Relaxed structures: NiAl2

In NiAl2, every Al atom was replaced by Si or Ge. Each began in the structure of NiAl2, and the atoms and the lattice relaxed within its symmetry.

NiAl2 (I4/mcm), relaxed in WC (GPAW):
{"group": "I4/mcm", "cell": {"a": 5.83, "c": 4.836}, "sites": [["Al", "8h", 0.1692, 0.3308, 0.5], ["Ni", "4a", 0, 0, 0.25]]}

NiAl2 (I4/mcm), relaxed in MS1 (VASP):
{"group": "I4/mcm", "cell": {"a": 5.817, "c": 4.843}, "sites": [["Al", "8h", 0.1696, 0.3304, 0.5], ["Ni", "4a", 0, 0, 0.25]]}

NiAl2 (I4/mcm), relaxed in r2SCAN+rVV10 (VASP):
{"group": "I4/mcm", "cell": {"a": 5.796, "c": 4.814}, "sites": [["Al", "8h", 0.1698, 0.3302, 0.5], ["Ni", "4a", 0, 0, 0.25]]}

NiAl2 (I4/mcm), relaxed in HSE06 (our DFT code):
{"group": "I4/mcm", "cell": {"a": 5.763, "c": 4.969}, "sites": [["Al", "8h", 0.1775, 0.3225, 0.5], ["Ni", "4a", 0, 0, 0.25]]}

NiAl2 (I4/mcm), relaxed in HISS (our DFT code):
{"group": "I4/mcm", "cell": {"a": 5.732, "c": 4.97}, "sites": [["Al", "8h", 0.1789, 0.3211, 0.5], ["Ni", "4a", 0, 0, 0.25]]}

NiSi2 (I4/mcm), relaxed in r2SCAN (our DFT code):
{"group": "I4/mcm", "cell": {"a": 5.495, "c": 4.838}, "sites": [["Ni", "4a", 0, 0, 0.25], ["Si", "8h", 0.1554, 0.3446, 0.5]]}

NiSi2 (I4/mcm), relaxed in WC (GPAW):
{"group": "I4/mcm", "cell": {"a": 5.514, "c": 4.859}, "sites": [["Ni", "4a", 0, 0, 0.25], ["Si", "8h", 0.1552, 0.3448, 0.5]]}

NiSi2 (I4/mcm), relaxed in MS1 (VASP):
{"group": "I4/mcm", "cell": {"a": 5.479, "c": 4.839}, "sites": [["Ni", "4a", 0, 0, 0.25], ["Si", "8h", 0.1541, 0.3459, 0.5]]}

NiSi2 (I4/mcm), relaxed in r2SCAN+rVV10 (VASP):
{"group": "I4/mcm", "cell": {"a": 5.487, "c": 4.829}, "sites": [["Ni", "4a", 0, 0, 0.25], ["Si", "8h", 0.1554, 0.3446, 0.5]]}

NiSi2 (I4/mcm), relaxed in HSE06 (our DFT code):
{"group": "I4/mcm", "cell": {"a": 5.482, "c": 4.846}, "sites": [["Ni", "4a", 0, 0, 0.25], ["Si", "8h", 0.156, 0.344, 0.5]]}

NiSi2 (I4/mcm), relaxed in HISS (our DFT code):
{"group": "I4/mcm", "cell": {"a": 5.446, "c": 4.818}, "sites": [["Ni", "4a", 0, 0, 0.25], ["Si", "8h", 0.1561, 0.3439, 0.5]]}

NiGe2 (I4/mcm), relaxed in r2SCAN (our DFT code):
{"group": "I4/mcm", "cell": {"a": 5.798, "c": 5.112}, "sites": [["Ge", "8h", 0.1593, 0.3407, 0.5], ["Ni", "4a", 0, 0, 0.25]]}

NiGe2 (I4/mcm), relaxed in PBEsol (our DFT code):
{"group": "I4/mcm", "cell": {"a": 5.789, "c": 5.07}, "sites": [["Ge", "8h", 0.1592, 0.3408, 0.5], ["Ni", "4a", 0, 0, 0.25]]}

NiGe2 (I4/mcm), relaxed in WC (GPAW):
{"group": "I4/mcm", "cell": {"a": 5.804, "c": 5.082}, "sites": [["Ge", "8h", 0.1591, 0.3409, 0.5], ["Ni", "4a", 0, 0, 0.25]]}

NiGe2 (I4/mcm), relaxed in MS1 (VASP):
{"group": "I4/mcm", "cell": {"a": 5.79, "c": 5.047}, "sites": [["Ge", "8h", 0.1595, 0.3405, 0.5], ["Ni", "4a", 0, 0, 0.25]]}

NiGe2 (I4/mcm), relaxed in r2SCAN+rVV10 (VASP):
{"group": "I4/mcm", "cell": {"a": 5.79, "c": 5.102}, "sites": [["Ge", "8h", 0.1593, 0.3407, 0.5], ["Ni", "4a", 0, 0, 0.25]]}

NiGe2 (I4/mcm), relaxed in HSE06 (our DFT code):
{"group": "I4/mcm", "cell": {"a": 5.782, "c": 5.109}, "sites": [["Ge", "8h", 0.1601, 0.3399, 0.5], ["Ni", "4a", 0, 0, 0.25]]}

NiGe2 (I4/mcm), relaxed in HISS (our DFT code):
{"group": "I4/mcm", "cell": {"a": 5.74, "c": 5.079}, "sites": [["Ge", "8h", 0.1599, 0.3401, 0.5], ["Ni", "4a", 0, 0, 0.25]]}

NiSi2 (I4/mcm), held on the lattice of NiAl2, relaxed in r2SCAN (our DFT code):
{"group": "I4/mcm", "cell": {"a": 5.811, "c": 4.824}, "sites": [["Ni", "4a", 0, 0, 0.25], ["Si", "8h", 0.1544, 0.3456, 0.5]]}

NiSi2 (I4/mcm), held on the lattice of NiAl2, relaxed in PBEsol (our DFT code):
{"group": "I4/mcm", "cell": {"a": 5.82, "c": 4.822}, "sites": [["Ni", "4a", 0, 0, 0.25], ["Si", "8h", 0.1549, 0.3451, 0.5]]}

NiSi2 (I4/mcm), held on the lattice of NiAl2, relaxed in WC (GPAW):
{"group": "I4/mcm", "cell": {"a": 5.83, "c": 4.837}, "sites": [["Ni", "4a", 0, 0, 0.25], ["Si", "8h", 0.1547, 0.3453, 0.5]]}

NiSi2 (I4/mcm), held on the lattice of NiAl2, relaxed in MS1 (VASP):
{"group": "I4/mcm", "cell": {"a": 5.817, "c": 4.843}, "sites": [["Ni", "4a", 0, 0, 0.25], ["Si", "8h", 0.1522, 0.3478, 0.5]]}

NiSi2 (I4/mcm), held on the lattice of NiAl2, relaxed in r2SCAN+rVV10 (VASP):
{"group": "I4/mcm", "cell": {"a": 5.796, "c": 4.815}, "sites": [["Ni", "4a", 0, 0, 0.25], ["Si", "8h", 0.1546, 0.3454, 0.5]]}

NiSi2 (I4/mcm), held on the lattice of NiAl2, relaxed in HSE06 (our DFT code):
{"group": "I4/mcm", "cell": {"a": 5.764, "c": 4.969}, "sites": [["Ni", "4a", 0, 0, 0.25], ["Si", "8h", 0.1559, 0.3441, 0.5]]}

NiSi2 (I4/mcm), held on the lattice of NiAl2, relaxed in HISS (our DFT code):
{"group": "I4/mcm", "cell": {"a": 5.734, "c": 4.97}, "sites": [["Ni", "4a", 0, 0, 0.25], ["Si", "8h", 0.1561, 0.3439, 0.5]]}
